Relaxed structures: ScCuO2

Biaxial strain was applied to ScCuO2 in the (11-20) plane. Positive strain is tensile. The atoms and the rest of the lattice relaxed, so that the only stress is the imposed one.

ScCuO2 (R-3m), +1.5% biaxial strain in the (11-20) plane, relaxed in HSE06 (VASP):
{"group": "C2/m", "cell": {"a": 5.677, "b": 3.195, "c": 6.089, "beta": 108.11}, "sites": [["Cu", "2a", 0, 0, 0], ["O", "4i", 0.1081, 0, 0.3214], ["Sc", "2d", 0, 0.5, 0.5]]}

ScCuO2 (R-3m), +1.5% biaxial strain in the (11-20) plane, relaxed in PBEsol (VASP):
{"group": "C2/m", "cell": {"a": 5.638, "b": 3.17, "c": 6.046, "beta": 108.11}, "sites": [["Cu", "2a", 0, 0, 0], ["O", "4i", 0.108, 0, 0.3199], ["Sc", "2d", 0, 0.5, 0.5]]}

ScCuO2 (R-3m), +1.5% biaxial strain in the (11-20) plane, relaxed in r2SCAN (VASP):
{"group": "C2/m", "cell": {"a": 5.668, "b": 3.188, "c": 6.085, "beta": 108.09}, "sites": [["Cu", "2a", 0, 0, 0], ["O", "4i", 0.1079, 0, 0.3199], ["Sc", "2d", 0, 0.5, 0.5]]}

ScCuO2 (R-3m), +3% biaxial strain in the (11-20) plane, relaxed in HSE06 (VASP):
{"group": "C2/m", "cell": {"a": 5.761, "b": 3.166, "c": 6.179, "beta": 108.11}, "sites": [["Cu", "2a", 0, 0, 0], ["O", "4i", 0.1082, 0, 0.3209], ["Sc", "2d", 0, 0.5, 0.5]]}

ScCuO2 (R-3m), +3% biaxial strain in the (11-20) plane, relaxed in PBEsol (VASP):
{"group": "C2/m", "cell": {"a": 5.721, "b": 3.137, "c": 6.135, "beta": 108.11}, "sites": [["Cu", "2a", 0, 0, 0], ["O", "4i", 0.1085, 0, 0.3191], ["Sc", "2d", 0, 0.5, 0.5]]}

ScCuO2 (R-3m), +3% biaxial strain in the (11-20) plane, relaxed in r2SCAN (VASP):
{"group": "C2/m", "cell": {"a": 5.752, "b": 3.156, "c": 6.175, "beta": 108.09}, "sites": [["Cu", "2a", 0, 0, 0], ["O", "4i", 0.1083, 0, 0.3192], ["Sc", "2d", 0, 0.5, 0.5]]}

ScCuO2 (R-3m), +4.5% biaxial strain in the (11-20) plane, relaxed in HSE06 (VASP):
{"group": "C2/m", "cell": {"a": 5.845, "b": 3.141, "c": 6.269, "beta": 108.11}, "sites": [["Cu", "2a", 0, 0, 0], ["O", "4i", 0.1076, 0, 0.3206], ["Sc", "2d", 0, 0.5, 0.5]]}

ScCuO2 (R-3m), +4.5% biaxial strain in the (11-20) plane, relaxed in PBEsol (VASP):
{"group": "C2/m", "cell": {"a": 5.805, "b": 3.109, "c": 6.224, "beta": 108.11}, "sites": [["Cu", "2a", 0, 0, 0], ["O", "4i", 0.1083, 0, 0.3185], ["Sc", "2d", 0, 0.5, 0.5]]}

ScCuO2 (R-3m), +4.5% biaxial strain in the (11-20) plane, relaxed in r2SCAN (VASP):
{"group": "C2/m", "cell": {"a": 5.835, "b": 3.129, "c": 6.265, "beta": 108.09}, "sites": [["Cu", "2a", 0, 0, 0], ["O", "4i", 0.108, 0, 0.3188], ["Sc", "2d", 0, 0.5, 0.5]]}

ScCuO2 (R-3m), +4.5% biaxial strain in the (11-20) plane, other dimensions held, relaxed in HSE06 (VASP):
{"group": "C2/m", "cell": {"a": 5.845, "b": 3.229, "c": 6.269, "beta": 108.11}, "sites": [["Cu", "2a", 0, 0, 0], ["O", "4i", 0.1072, 0, 0.322], ["Sc", "2d", 0, 0.5, 0.5]]}

ScCuO2 (R-3m), +4.5% biaxial strain in the (11-20) plane, other dimensions held, relaxed in PBEsol (VASP):
{"group": "C2/m", "cell": {"a": 5.805, "b": 3.207, "c": 6.224, "beta": 108.11}, "sites": [["Cu", "2a", 0, 0, 0], ["O", "4i", 0.1073, 0, 0.32], ["Sc", "2d", 0, 0.5, 0.5]]}

ScCuO2 (R-3m), +4.5% biaxial strain in the (11-20) plane, other dimensions held, relaxed in r2SCAN (VASP):
{"group": "C2/m", "cell": {"a": 5.835, "b": 3.224, "c": 6.265, "beta": 108.09}, "sites": [["Cu", "2a", 0, 0, 0], ["O", "4i", 0.1072, 0, 0.3203], ["Sc", "2d", 0, 0.5, 0.5]]}
